Crystal record: Nb3Mo3NiAl (Pmm2)

Nb3Mo3NiAl was derived from Nb3Mo3PtAl (Pmm2; itself made from Mo3Pt by substitution) by replacing Pt by Ni.

Method
Structure relaxed by LDA in the program VASP. Relaxed separately: the machine-learned potential PET-OMat-S.

Computing times, on virtual CPUs of a shared server
Method | k-points | Work | Runs | Total CPU time
LDA (VASP) | 7×7×7 | 4 cells of 8 atoms, relaxed | 31 | 1.7 h
PET-OMat-S | n/a | 4 cells of 8 atoms, relaxed, with phonons and elastic constants | 246 | 1.6 min
This crystal was computed as one of a series. A total includes any relaxation, mostly from another method's geometry, and further runs for band edges, spin states, other properties or references, whose cells and meshes can differ.

The properties listed below are for a state with no moment on Ni. The density of states is a broadened average over interpolated bands, and can be 20% or more from the value at the Fermi level itself.

Properties
Property | Method and value
Formation energy (eV/atom) | LDA gives −0.097, PET-OMat-S gives −0.107
Volume per atom (Å³) | LDA gives 15.14, PET-OMat-S gives 16.03
Bulk modulus (GPa) | PET-OMat-S gives 185
Density of states at E_F (states/eV per atom) | LDA gives 1.19

It has no band gap in LDA, and the states at the Fermi level are mainly Mo d and Nb d.

Stability
At 0 K, PET-OMat-S finds no imaginary vibration in a supercell of 64 atoms.

Structure
{"space_group": "Pmm2 (No. 25)", "abc_angstrom": [4.944, 4.968, 4.932], "angles": [90, 90, 90], "sites": [["Al", "1a", 0, 0, 0.999], ["Nb", "1b", 0, 0.5, 0.2574], ["Nb", "2h", 0.5, 0.252, 0.9938], ["Mo", "1b", 0, 0.5, 0.7523], ["Mo", "2e", 0.2514, 0, 0.5023], ["Ni", "1d", 0.5, 0.5, 0.4991]]}